Relaxed structures: AgGaSe2

Films of AgGaSe2 with (110) faces were cut to different thicknesses. Each has the bulk's composition, and bare surfaces. The in-plane lattice was held at the bulk's, and all atoms relaxed.

The (110) surface of AgGaSe2 (I-42d), 8.4 Å film, relaxed in PBEsol (VASP):
16
Lattice="6.952 0.0091 0 -1.925 6.6802 0 0 0 19.4805" pbc="T T F"
Se 3.633 2.322 6.057
Se -0.751 6.004 6.662
Ag 5.581 3.516 7.148
Ga 3.273 0.369 7.234
Ag 2.802 3.058 8.385
Se 2.785 5.776 8.686
Ga -1.875 6.651 8.684
Se 0.222 2.397 8.835
Se -0.74 5.737 10.646
Se 3.748 2.436 10.794
Ga -0.912 3.311 10.796
Ag 1.839 6.398 11.096
Ga 2.311 3.709 12.246
Ag 6.543 0.176 12.333
Se 0.211 2.664 12.819
Se 2.67 5.662 13.423
